Relaxed structures: ZnInAl

In ZnInAl, a fraction x of the In atoms was replaced by Hg. Every composition used one cell of 12 atoms with 4 of these sites, and the atoms and the lattice relaxed.

ZnInAl (P4/nmm), relaxed in r2SCAN (our DFT code):
{"group": "P4/nmm", "origin": 2, "cell": {"a": 4.014, "c": 7.062}, "sites": [["Al", "2a", 0.25, 0.75, 0], ["In", "2c", 0.25, 0.25, 0.3606], ["Zn", "2c", 0.25, 0.25, 0.7527]]}

ZnInAl (P4/nmm), relaxed in PBEsol (our DFT code):
{"group": "P4/nmm", "origin": 2, "cell": {"a": 3.992, "c": 7.08}, "sites": [["Al", "2a", 0.25, 0.75, 0], ["In", "2c", 0.25, 0.25, 0.3618], ["Zn", "2c", 0.25, 0.25, 0.7525]]}

ZnInAl (P4/nmm), relaxed in optPBE-vdW (VASP):
{"group": "P4/nmm", "origin": 2, "cell": {"a": 4.084, "c": 7.357}, "sites": [["Al", "2a", 0.25, 0.75, 0], ["In", "2c", 0.25, 0.25, 0.3636], ["Zn", "2c", 0.25, 0.25, 0.7582]]}

ZnInAl (P4/nmm), relaxed in r2SCAN+D3(BJ) (our DFT code):
{"group": "P4/nmm", "origin": 2, "cell": {"a": 3.985, "c": 7.002}, "sites": [["Al", "2a", 0.25, 0.75, 0], ["In", "2c", 0.25, 0.25, 0.3605], ["Zn", "2c", 0.25, 0.25, 0.7519]]}

Zn4In3HgAl4 (I4mm), relaxed in PBEsol (our DFT code):
{"group": "I4mm", "cell": {"a": 5.639, "c": 14.053}, "sites": [["Al", "8c", 0.2495, 0.2495, 0.25], ["Hg", "2a", 0, 0, 0.0671], ["In", "2a", 0, 0, 0.5688], ["In", "4b", 0, 0.5, 0.4322], ["Zn", "2a", 0, 0, 0.3738], ["Zn", "2a", 0, 0, 0.8745], ["Zn", "4b", 0, 0.5, 0.1258]]}

Zn4In3HgAl4 (I4mm), relaxed in optPBE-vdW (VASP):
{"group": "I4mm", "cell": {"a": 5.771, "c": 14.639}, "sites": [["Al", "8c", 0.2484, 0.2484, 0.2503], ["Hg", "2a", 0, 0, 0.0626], ["In", "2a", 0, 0, 0.5695], ["In", "4b", 0, 0.5, 0.4333], ["Zn", "2a", 0, 0, 0.3733], ["Zn", "2a", 0, 0, 0.8696], ["Zn", "4b", 0, 0.5, 0.1286]]}

Zn4In3HgAl4 (I4mm), relaxed in r2SCAN+D3(BJ) (our DFT code):
{"group": "I4mm", "cell": {"a": 5.636, "c": 13.916}, "sites": [["Al", "8c", 0.249, 0.249, 0.2503], ["Hg", "2a", 0, 0, 0.066], ["In", "2a", 0, 0, 0.5701], ["In", "4b", 0, 0.5, 0.4314], ["Zn", "2a", 0, 0, 0.3745], ["Zn", "2a", 0, 0, 0.873], ["Zn", "4b", 0, 0.5, 0.1261]]}

Zn2InHgAl2 (P4mm), relaxed in r2SCAN (our DFT code):
{"group": "P4mm", "cell": {"a": 4.036, "c": 6.933}, "sites": [["Al", "2c", 0, 0.5, 0.0012], ["Hg", "1b", 0.5, 0.5, 0.6365], ["In", "1a", 0, 0, 0.3607], ["Zn", "1a", 0, 0, 0.7518], ["Zn", "1b", 0.5, 0.5, 0.2486]]}

Zn2InHgAl2 (P4mm), relaxed in PBEsol (our DFT code):
{"group": "P4mm", "cell": {"a": 4.007, "c": 6.926}, "sites": [["Al", "2c", 0, 0.5, 0.9997], ["Hg", "1b", 0.5, 0.5, 0.6388], ["In", "1a", 0, 0, 0.3617], ["Zn", "1a", 0, 0, 0.7499], ["Zn", "1b", 0.5, 0.5, 0.2504]]}

Zn2InHgAl2 (P4mm), relaxed in optPBE-vdW (VASP):
{"group": "P4mm", "cell": {"a": 4.112, "c": 7.167}, "sites": [["Al", "2c", 0, 0.5, 0.001], ["Hg", "1b", 0.5, 0.5, 0.6326], ["In", "1a", 0, 0, 0.3657], ["Zn", "1a", 0, 0, 0.7565], ["Zn", "1b", 0.5, 0.5, 0.2433]]}

Zn2InHgAl2 (P4mm), relaxed in r2SCAN+D3(BJ) (our DFT code):
{"group": "P4mm", "cell": {"a": 4.005, "c": 6.877}, "sites": [["Al", "2c", 0, 0.5, 0.0009], ["Hg", "1b", 0.5, 0.5, 0.6381], ["In", "1a", 0, 0, 0.3597], ["Zn", "1a", 0, 0, 0.7506], ["Zn", "1b", 0.5, 0.5, 0.2496]]}

Zn4InHg3Al4 (I4mm), relaxed in PBEsol (our DFT code):
{"group": "I4mm", "cell": {"a": 5.699, "c": 13.639}, "sites": [["Al", "8c", 0.2497, 0.2497, 0.2499], ["Hg", "2a", 0, 0, 0.9268], ["Hg", "4b", 0, 0.5, 0.072], ["In", "2a", 0, 0, 0.4291], ["Zn", "2a", 0, 0, 0.1211], ["Zn", "2a", 0, 0, 0.6252], ["Zn", "4b", 0, 0.5, 0.377]]}

Zn4InHg3Al4 (I4mm), relaxed in optPBE-vdW (VASP):
{"group": "I4mm", "cell": {"a": 5.863, "c": 14.12}, "sites": [["Al", "8c", 0.2487, 0.2487, 0.7504], ["Hg", "2a", 0, 0, 0.9348], ["Hg", "4b", 0, 0.5, 0.0665], ["In", "2a", 0, 0, 0.4304], ["Zn", "2a", 0, 0, 0.1292], ["Zn", "2a", 0, 0, 0.6278], ["Zn", "4b", 0, 0.5, 0.3716]]}

Zn4InHg3Al4 (I4mm), relaxed in r2SCAN+D3(BJ) (our DFT code):
{"group": "I4mm", "cell": {"a": 5.697, "c": 13.575}, "sites": [["Al", "8c", 0.2493, 0.2493, 0.7502], ["Hg", "2a", 0, 0, 0.9294], ["Hg", "4b", 0, 0.5, 0.0711], ["In", "2a", 0, 0, 0.4274], ["Zn", "2a", 0, 0, 0.1239], ["Zn", "2a", 0, 0, 0.6244], ["Zn", "4b", 0, 0.5, 0.3759]]}

ZnHgAl (P4/nmm), relaxed in r2SCAN (our DFT code):
{"group": "P4/nmm", "origin": 2, "cell": {"a": 4.088, "c": 6.691}, "sites": [["Al", "2a", 0.25, 0.75, 0], ["Hg", "2c", 0.25, 0.25, 0.6511], ["Zn", "2c", 0.25, 0.25, 0.2583]]}

ZnHgAl (P4/nmm), relaxed in PBEsol (our DFT code):
{"group": "P4/nmm", "origin": 2, "cell": {"a": 4.046, "c": 6.702}, "sites": [["Al", "2a", 0.25, 0.75, 0], ["Hg", "2c", 0.25, 0.25, 0.3466], ["Zn", "2c", 0.25, 0.25, 0.7383]]}

ZnHgAl (P4/nmm), relaxed in optPBE-vdW (VASP):
{"group": "P4/nmm", "origin": 2, "cell": {"a": 4.132, "c": 7.077}, "sites": [["Al", "2a", 0.25, 0.75, 0], ["Hg", "2c", 0.25, 0.25, 0.3646], ["Zn", "2c", 0.25, 0.25, 0.754]]}

ZnHgAl (P4/nmm), relaxed in r2SCAN+D3(BJ) (our DFT code):
{"group": "P4/nmm", "origin": 2, "cell": {"a": 4.056, "c": 6.634}, "sites": [["Al", "2a", 0.25, 0.75, 0], ["Hg", "2c", 0.25, 0.25, 0.3463], ["Zn", "2c", 0.25, 0.25, 0.7396]]}
